Relaxed structures: CsMg4As3

In CsMg4As3, every Mg atom was replaced by Be, Ca or Cd. Each began in the structure of CsMg4As3, and the atoms and the lattice relaxed within its symmetry.

CsMg4As3 (P4/mmm), relaxed in MS0 (VASP):
{"group": "P4/mmm", "cell": {"a": 4.475, "c": 10.913}, "sites": [["As", "1b", 0, 0, 0.5], ["As", "2h", 0.5, 0.5, 0.2226], ["Cs", "1a", 0, 0, 0], ["Mg", "4i", 0, 0.5, 0.3456]]}

CsBe4As3 (P4/mmm), relaxed in MS0 (VASP):
{"group": "P4/mmm", "cell": {"a": 3.805, "c": 10.478}, "sites": [["As", "1b", 0, 0, 0.5], ["As", "2h", 0.5, 0.5, 0.245], ["Be", "4i", 0, 0.5, 0.3604], ["Cs", "1a", 0, 0, 0]]}

CsCa4As3 (P4/mmm), relaxed in MS0 (VASP):
{"group": "P4/mmm", "cell": {"a": 5.106, "c": 11.441}, "sites": [["As", "1b", 0, 0, 0.5], ["As", "2h", 0.5, 0.5, 0.2254], ["Ca", "4i", 0, 0.5, 0.3414], ["Cs", "1a", 0, 0, 0]]}

CsCd4As3 (P4/mmm), relaxed in MS0 (VASP):
{"group": "P4/mmm", "cell": {"a": 4.522, "c": 10.962}, "sites": [["As", "1b", 0, 0, 0.5], ["As", "2h", 0.5, 0.5, 0.204], ["Cd", "4i", 0, 0.5, 0.3387], ["Cs", "1a", 0, 0, 0]]}
